Relaxed structures: Rb2SiF6

Films of Rb2SiF6 with (110) faces were cut to different thicknesses. Each has the bulk's composition, and bare surfaces. The in-plane lattice was held at the bulk's, and all atoms relaxed.

The (110) surface of Rb2SiF6 (Fm-3m), 9.2 Å film, relaxed in r2SCAN (VASP) (doubtful):
27
Lattice="5.9296 0 0 0 8.3857 0 0 0 21.5423" pbc="T T F"
F 1.736 4.193 6.667
F 4.194 4.193 6.667
Si 2.965 4.193 7.813
Rb 0 2.221 7.856
F 2.965 2.488 7.865
F 2.965 5.897 7.865
Rb 0 6.165 7.856
F 1.762 4.193 9.056
F 4.167 4.193 9.056
F 1.199 0 9.561
F 4.73 0 9.561
Si 0 0 10.771
F 0 1.702 10.771
Rb 2.965 2.117 10.771
Rb 2.965 6.269 10.771
F 0 6.684 10.771
F 1.199 0 11.981
F 4.73 0 11.981
F 1.762 4.193 12.486
F 4.167 4.193 12.486
Rb 0 2.221 13.686
F 2.965 2.488 13.677
Si 2.965 4.193 13.73
F 2.965 5.897 13.677
Rb 0 6.165 13.686
F 1.736 4.193 14.875
F 4.194 4.193 14.875

The (110) surface of Rb2SiF6 (Fm-3m), 9.2 Å film, relaxed in PBE (Quantum ESPRESSO):
27
Lattice="6.1084 0 0 0 8.6386 0 0 0 21.5423" pbc="T T F"
F 1.81 4.319 6.611
F 4.298 4.319 6.611
Rb 0 2.329 7.819
F 3.054 2.597 7.82
Si 3.054 4.319 7.767
F 3.054 6.042 7.82
Rb 0 6.309 7.819
F 1.837 4.319 9.025
F 4.271 4.319 9.025
F 1.212 0 9.548
F 4.897 0 9.548
Si 0 0 10.771
F 0 1.722 10.771
Rb 3.054 2.172 10.771
Rb 3.054 6.466 10.771
F 0 6.917 10.771
F 1.212 0 11.994
F 4.897 0 11.994
F 1.837 4.319 12.517
F 4.271 4.319 12.517
Rb 0 2.329 13.724
F 3.054 2.597 13.722
F 3.054 6.042 13.722
Rb 0 6.309 13.724
Si 3.054 4.319 13.775
F 1.81 4.319 14.932
F 4.298 4.319 14.932
